Relaxed structures: Ge6Si6SeN15

A second Se atom was put on N sites at different distances from the first, in Se-doped Ge3Si3N8. All runs used one cell of 28 atoms, in which the atoms and the lattice relaxed.

Ge6Si6SeN15 (R3), spin-polarized, relaxed in PBEsol (VASP):
{"group": "R3", "cell": {"a": 9.551, "c": 11.731}, "sites": [["Ge", "9b", 0.1282, 0.4032, 0.7126], ["Ge", "9b", 0.1791, 0.4578, 0.2068], ["N", "3a", 0, 0, 0.2797], ["N", "3a", 0, 0, 0.5311], ["N", "3a", 0, 0, 0.776], ["N", "9b", 0.1261, 0.7864, 0.8344], ["N", "9b", 0.135, 0.3457, 0.5624], ["N", "9b", 0.1384, 0.7871, 0.3279], ["N", "9b", 0.1561, 0.3632, 0.0676], ["Se", "3a", 0, 0, 0.0231], ["Si", "9b", 0.1655, 0.7056, 0.9583], ["Si", "9b", 0.1742, 0.7165, 0.4601]]}

Ge3Si3SeN7 (R3), close pair, relaxed in PBEsol (VASP):
{"group": "R3", "cell": {"a": 9.842, "c": 11.806}, "sites": [["Ge", "9b", 0.0523, 0.2579, 0.9546], ["Ge", "9b", 0.0621, 0.2059, 0.4584], ["N", "3a", 0, 0, 0.4841], ["N", "3a", 0, 0, 0.7229], ["N", "9b", 0.0025, 0.5389, 0.0064], ["N", "9b", 0.0178, 0.5527, 0.4985], ["N", "9b", 0.0327, 0.4938, 0.2644], ["N", "9b", 0.1399, 0.3417, 0.0984], ["Se", "3a", 0, 0, 0.2385], ["Se", "3a", 0, 0, 0.9813], ["Si", "9b", 0.0408, 0.8416, 0.7079], ["Si", "9b", 0.0578, 0.797, 0.2024]]}

Ge3Si3SeN7 (P1), middle pair, relaxed in PBEsol (VASP):
28
Lattice="-0.1231 -5.7741 -4.1215 4.745 -2.6977 4.007 -4.8274 -2.8899 3.9721" pbc="T T T"
Se 0.012 -5.942 -3.72
Si -1.407 -7.237 -0.706
N -0.243 -5.814 -0.723
Si 1.482 -6.277 -0.62
Si -0.714 -4.008 -0.523
N -2.512 -6.761 0.545
N 1.812 -7.265 0.768
N 0.035 -3.193 0.795
Si -0.772 -9.539 1.458
Si 3.729 -3.993 1.922
N -2.192 -1.734 1.908
Ge -1.817 -5.881 1.963
N 4.377 -5.681 2.014
N -2.362 -9.533 2.059
N -0.061 -5.63 2.312
Ge 1.09 -7.014 2.433
N -2.739 -4.445 2.434
Ge 0.402 -3.868 2.454
N 0.208 -8.626 2.654
N 2.261 -3.759 2.882
N 2.286 -6.558 3.774
Se -2.143 -7.314 3.875
N -0.466 -2.976 3.922
Ge 0.378 -9.261 4.397
Ge -3.059 -4.912 4.41
Ge 2.619 -3.149 4.585
Si 1.712 -5.893 5.359
N -0.046 -5.497 5.381

Ge3Si3SeN7 (R3), far pair, relaxed in PBEsol (VASP):
{"group": "R3", "cell": {"a": 9.68, "c": 6.003}, "sites": [["Ge", "9b", 0.07, 0.5919, 0.7547], ["N", "3a", 0, 0, 0.553], ["N", "9b", 0.0064, 0.4534, 0.0023], ["N", "9b", 0.0177, 0.549, 0.457], ["Se", "3a", 0, 0, 0.0445], ["Si", "9b", 0.0529, 0.2108, 0.5869]]}
